Relaxed structures: Li2O

In Li2O, a fraction x of the O atoms was replaced by Se. Every composition used one cell of 12 atoms with 4 of these sites, and the atoms and the lattice relaxed.

Li8Se3O (Pm-3m), unstable to distortion according to a learned potential, relaxed in PBEsol (VASP):
{"group": "Pm-3m", "cell": {"a": 5.633}, "sites": [["Li", "8g", 0.2287, 0.2287, 0.2287], ["O", "1a", 0, 0, 0], ["Se", "3c", 0, 0.5, 0.5]]}
